Crystal record: In8P3As5 (Amm2)

This crystal was derived from Ga8P3As5 (Amm2; itself made from GaAs by substitution) by replacing Ga by In.

The geometry is from r2SCAN (VASP, 450 eV cutoff) under symmetry constraints. Single-point runs followed with PBEsol+SOC (GPAW). Values from PBEsol (VASP) follow a separate relaxation.

Computing times, on virtual CPUs of a shared Intel Xeon server
Method | k-points | One run
r2SCAN (VASP) | 7×3×3 | not given
PBEsol (VASP) | 7×3×3 | not given
PBEsol+SOC (GPAW) | 7×3×3 | 4 min on 8 CPUs
SCAN (GPAW) | 7×3×3 | 5.4 min on 8 CPUs
One run is the wall time to compute the 16-atom cell from scratch, at fixed geometry with those k-points, plus any analysis of its bands, orbitals and charges, which differs between methods.

The formation energy's elemental references include orthorhombic P.

The crystal is orthorhombic (Amm2). Its primitive cell in fractional coordinates:
a, b, c = 4.265, 10.445, 10.445 Å; α, β, γ = 109.48°, 90°, 90°
P 0 0.0028 0.2517
P 0.5 0.3688 0.3688
P 0 0.2517 0.0028
In 0 0.4958 0.9985
In 0.5 0.3739 0.6158
In 0 0.2484 0.2484
In 0.5 0.1331 0.8811
In 0 0.9985 0.4958
In 0.5 0.8811 0.1331
In 0 0.7533 0.7533
In 0.5 0.6158 0.3739
As 0.5 0.1251 0.6253
As 0.5 0.8808 0.8808
As 0 0.7466 0.4989
As 0.5 0.6253 0.1251
As 0 0.4989 0.7466

Property | r2SCAN | PBEsol | PBEsol+SOC
Band gap (eV) | 0.40 | 0.00 | 0.00
Formation energy (eV/atom) | −0.381 | −0.194 | n/a
Volume per atom (Å³) | 27.42 | 27.15 | n/a
Harmonic-mean electron mass (m_e) | 0.030 | n/a | n/a
Harmonic-mean hole mass (m_e) | 0.08 | n/a | n/a

In r2SCAN the conduction edge is mainly In s and As s.

At 0 K, PBEsol finds no imaginary vibration at the zone centre.